Monoclinic ZrNbSn2Te2Se6 from first principles

This crystal was modelled from ZrNbSn2S8 (Pm; itself made from SnS2 by substitution) by replacing S by Te, then replacing 75% of the Te by Se in an ordered pattern.

We optimised the atoms and lattice with plane-wave r2SCAN+D3(BJ) in VASP, keeping the symmetry. For comparison we relaxed it with rev-vdW-DF2 (VASP).

Computing times, on virtual CPUs of a shared Intel Xeon server
Method | k-points | One run
r2SCAN+D3(BJ) (VASP) | 5×9×3 | not given
r2SCAN+D3(BJ) (GPAW) | 5×9×3 | 8.6 min on 8 CPUs
rev-vdW-DF2 (VASP) | 5×9×3 | not given
One run is the wall time to compute the 12-atom cell from scratch, at fixed geometry with those k-points, plus any analysis of its bands, orbitals and charges, which differs between methods.

The density of states is a broadened average over interpolated bands, and can be 20% or more from the value at the Fermi level itself.

The crystal is monoclinic (Pm). Its primitive cell in extended XYZ format, in Å:
12
Lattice="6.882 0 0.0204 0 3.7659 0 0.034 0 12.88" pbc="T T T"
Te 1.313 1.883 9.795
Te 2.06 0 3.272
Se 6.78 0 0.073
Se 0.032 0 6.527
Se 4.457 0 9.587
Se 5.997 1.883 3.164
Se 3.312 1.883 0.185
Se 3.563 1.883 6.349
Zr 2.417 0 7.763
Nb 1.116 1.883 1.298
Sn 5.821 1.883 8.189
Sn 4.577 0 1.88

Its r2SCAN+D3(BJ) energy of mixing from ZrNbSn2Te8 and ZrNbSn2Se8 in the Pm structure is +8 meV/atom.

Property | r2SCAN+D3(BJ) | rev-vdW-DF2
Formation energy (eV/atom) | −0.694 | −0.585
Volume per atom (Å³) | 27.82 | 27.71
Density of states within 0.4 eV of E_F (states/eV per atom) | 0.26 | 0.33

It has no band gap in r2SCAN+D3(BJ), and the states at the Fermi level are mainly Nb d and Se p.